Relaxed structures: NaLiClBr

A uniaxial stress strained NaLiClBr along [0001]. Positive strain is tensile. The atoms and the rest of the lattice relaxed, so that the only stress is the imposed one.

NaLiClBr (R3m), -0.75% uniaxial strain along [0001], relaxed in PBE (VASP):
{"group": "R3m", "cell": {"a": 3.958, "c": 19.412}, "sites": [["Br", "3a", 0, 0, 0.2421], ["Cl", "3a", 0, 0, 0.756], ["Li", "3a", 0, 0, 0.497], ["Na", "3a", 0, 0, 0.0049]]}

NaLiClBr (R3m), -1.5% uniaxial strain along [0001], relaxed in PBE (VASP):
{"group": "R3m", "cell": {"a": 3.966, "c": 19.265}, "sites": [["Br", "3a", 0, 0, 0.7579], ["Cl", "3a", 0, 0, 0.244], ["Li", "3a", 0, 0, 0.503], ["Na", "3a", 0, 0, 0.9951]]}

NaLiClBr (R3m), -2.25% uniaxial strain along [0001], relaxed in PBE (VASP):
{"group": "R3m", "cell": {"a": 3.975, "c": 19.119}, "sites": [["Br", "3a", 0, 0, 0.2421], ["Cl", "3a", 0, 0, 0.7559], ["Li", "3a", 0, 0, 0.497], ["Na", "3a", 0, 0, 0.005]]}

NaLiClBr (R3m), -2.25% uniaxial strain along [0001], other dimensions held, relaxed in PBE (VASP):
{"group": "R3m", "cell": {"a": 3.951, "c": 19.119}, "sites": [["Br", "3a", 0, 0, 0.7579], ["Cl", "3a", 0, 0, 0.2439], ["Li", "3a", 0, 0, 0.5031], ["Na", "3a", 0, 0, 0.9951]]}
